Relaxed structures: Li2BaMgP2O8

In Li2BaMgP2O8, every Ba atom was replaced by Ca, Sr or Pb. Each began in the structure of Li2BaMgP2O8, and the atoms and the lattice relaxed within its symmetry.

Li2BaMgP2O8 (P-3), relaxed in PBE (VASP):
{"group": "P-3", "cell": {"a": 5.09, "c": 7.183}, "sites": [["Ba", "1b", 0, 0, 0.5], ["Li", "2d", "1/3", "2/3", 0.7623], ["Mg", "1a", 0, 0, 0], ["O", "2d", "1/3", "2/3", 0.4651], ["O", "6g", 0.0618, 0.3598, 0.1796], ["P", "2d", "1/3", "2/3", 0.2492]]}

Li2PbMgP2O8 (P-3), held on the lattice of Li2BaMgP2O8, relaxed in PBE (VASP):
{"group": "P-3", "cell": {"a": 5.09, "c": 7.183}, "sites": [["Li", "2d", "1/3", "2/3", 0.7497], ["Mg", "1a", 0, 0, 0], ["O", "2d", "1/3", "2/3", 0.4711], ["O", "6g", 0.0635, 0.3577, 0.1853], ["P", "2d", "1/3", "2/3", 0.2547], ["Pb", "1b", 0, 0, 0.5]]}
